Relaxed structures: Ga3P2As

In Ga3P2As, every Ga atom was replaced by Al or In. Each began in the structure of Ga3P2As, and the atoms and the lattice relaxed within its symmetry.

Ga3P2As (Imm2), relaxed in r2SCAN+D3(BJ)-ATM (our DFT code):
{"group": "Imm2", "cell": {"a": 3.891, "b": 11.67, "c": 5.501}, "sites": [["As", "2b", 0, 0.5, 0.7508], ["Ga", "2a", 0, 0, 0.9886], ["Ga", "4d", 0, 0.329, 0.0056], ["P", "4d", 0, 0.1674, 0.7496]]}

Ga3P2As (Imm2), relaxed in PW91 (SIESTA):
{"group": "Imm2", "cell": {"a": 3.974, "b": 11.92, "c": 5.618}, "sites": [["As", "2b", 0, 0.5, 0.2492], ["Ga", "2a", 0, 0, 0.0119], ["Ga", "4d", 0, 0.3288, 0.9941], ["P", "4d", 0, 0.1674, 0.2504]]}

Al3P2As (Imm2), relaxed in r2SCAN+D3(BJ)-ATM (our DFT code):
{"group": "Imm2", "cell": {"a": 3.907, "b": 11.719, "c": 5.524}, "sites": [["Al", "2a", 0, 0, 0.0106], ["Al", "4d", 0, 0.3293, 0.9947], ["As", "2b", 0, 0.5, 0.249], ["P", "4d", 0, 0.1675, 0.2505]]}

Al3P2As (Imm2), relaxed in PW91 (SIESTA):
{"group": "Imm2", "cell": {"a": 3.966, "b": 11.896, "c": 5.607}, "sites": [["Al", "2a", 0, 0, 0.9885], ["Al", "4d", 0, 0.329, 0.0057], ["As", "2b", 0, 0.5, 0.7511], ["P", "4d", 0, 0.1675, 0.7495]]}

In3P2As (Imm2), relaxed in r2SCAN+D3(BJ)-ATM (our DFT code):
{"group": "Imm2", "cell": {"a": 4.208, "b": 12.624, "c": 5.95}, "sites": [["As", "2b", 0, 0.5, 0.7513], ["In", "2a", 0, 0, 0.9899], ["In", "4d", 0, 0.3295, 0.005], ["P", "4d", 0, 0.1674, 0.7494]]}

In3P2As (Imm2), relaxed in PW91 (SIESTA):
{"group": "Imm2", "cell": {"a": 4.288, "b": 12.863, "c": 6.061}, "sites": [["As", "2b", 0, 0.5, 0.7513], ["In", "2a", 0, 0, 0.9898], ["In", "4d", 0, 0.3293, 0.005], ["P", "4d", 0, 0.1673, 0.7494]]}

Al3P2As (Imm2), held on the lattice of Ga3P2As, relaxed in LDA (GPAW):
{"group": "Imm2", "cell": {"a": 3.89, "b": 11.665, "c": 5.497}, "sites": [["Al", "2a", 0, 0, 0.9891], ["Al", "4d", 0, 0.3292, 0.0054], ["As", "2b", 0, 0.5, 0.7511], ["P", "4d", 0, 0.1675, 0.7494]]}

Al3P2As (Imm2), held on the lattice of Ga3P2As, relaxed in r2SCAN+D3(BJ)-ATM (our DFT code):
{"group": "Imm2", "cell": {"a": 3.891, "b": 11.67, "c": 5.501}, "sites": [["Al", "2a", 0, 0, 0.0106], ["Al", "4d", 0, 0.3293, 0.9947], ["As", "2b", 0, 0.5, 0.2489], ["P", "4d", 0, 0.1675, 0.2505]]}

Al3P2As (Imm2), held on the lattice of Ga3P2As, relaxed in PW91 (SIESTA):
{"group": "Imm2", "cell": {"a": 3.974, "b": 11.92, "c": 5.618}, "sites": [["Al", "2a", 0, 0, 0.9886], ["Al", "4d", 0, 0.329, 0.0057], ["As", "2b", 0, 0.5, 0.751], ["P", "4d", 0, 0.1675, 0.7495]]}
